Relaxed structures: Sb4S4BrI3

One point defect at a time was put into Sb4S4BrI3: S vacancy (site 1 of 4); S vacancy (site 3 of 4); I-on-S antisite (site 3 of 4). The perfect cell has 24 atoms. Its lattice was held, and the atoms relaxed.

A neutral S vacancy (site 1 of 4) in Sb4S4BrI3 (Pm), 24-atom cell, relaxed in PBE+D3(BJ) (VASP):
23
Lattice="0 8.0521 0 -8.3889 0 -0.0334 0.0398 -4.0261 10.02" pbc="T T T"
S -1.28 1.92 0.415
Sb -7.693 6.226 0.973
Sb -7.297 2.13 1.204
I -4.173 -0.004 1.7
I -4.216 4.064 1.685
I -0.105 0.06 3.301
I -0.152 4.07 3.252
Sb -3.106 2.05 3.741
Sb -3.135 6.06 3.823
S -5.516 2.034 4.515
S -5.534 6.048 4.549
S -2.857 0.031 5.536
S -2.835 4.027 5.547
Sb -5.24 0.02 6.277
Sb -5.212 3.997 6.279
Br -0.001 -1.957 6.71
Br -8.285 1.994 6.835
I -4.044 -1.994 8.34
I -4.045 2.005 8.355
Sb -0.979 -0.351 8.536
Sb -0.894 3.672 8.971
S -7.076 0.026 9.438
S -6.878 4.111 9.415

A neutral S vacancy (site 3 of 4) in Sb4S4BrI3 (Pm), 24-atom cell, relaxed in PBE+D3(BJ) (VASP):
23
Lattice="0 8.0521 0 -8.3889 0 -0.0334 0.0398 -4.0261 10.02" pbc="T T T"
S -1.32 6.065 0.449
S -1.337 2.029 0.451
Sb -7.369 1.988 1.228
Sb -7.338 6.049 1.224
I -4.19 4.003 1.634
I -4.304 0.011 1.745
I -0.13 0.007 3.342
I -0.151 4.055 3.334
Sb -3.177 5.713 3.652
Sb -3.296 1.668 4.083
S -5.706 2.14 4.51
S -5.504 6.059 4.515
S -2.924 3.953 5.529
Sb -4.98 0.178 6.081
Sb -5.309 4.144 6.311
Br -8.321 -2.001 6.792
Br 0.007 2.043 6.833
I -3.979 -1.928 8.255
I -4.046 2.076 8.318
Sb -0.952 0.033 8.748
Sb -0.99 4.069 8.683
S -6.972 0.018 9.507
S -7.001 4.052 9.491

A neutral I-on-S antisite (site 3 of 4) in Sb4S4BrI3 (Pm), 24-atom cell, relaxed in PBE+D3(BJ) (VASP):
24
Lattice="0 8.0521 0 -8.3889 0 -0.0334 0.0398 -4.0261 10.02" pbc="T T T"
S -1.306 2.038 0.468
S -1.306 6.015 0.468
Sb -7.293 1.994 1.179
Sb -7.293 6.058 1.179
I -4.304 4.026 1.625
I -4.239 0 1.661
I -0.017 0 3.231
I -0.066 4.026 3.331
Sb -3.141 2.113 3.658
Sb -3.141 5.94 3.658
S -5.531 1.97 4.506
S -5.531 6.082 4.506
S -2.881 4.026 5.467
I -2.571 0 5.689
Sb -5.691 0 6.195
Sb -5.266 4.026 6.314
Br -8.209 -2.09 6.827
Br -8.209 2.09 6.827
I -4.12 -2.041 8.318
I -4.12 2.041 8.318
Sb -1.009 4.026 8.67
Sb -0.961 0 8.828
S -6.959 0 9.452
S -7.024 4.026 9.462
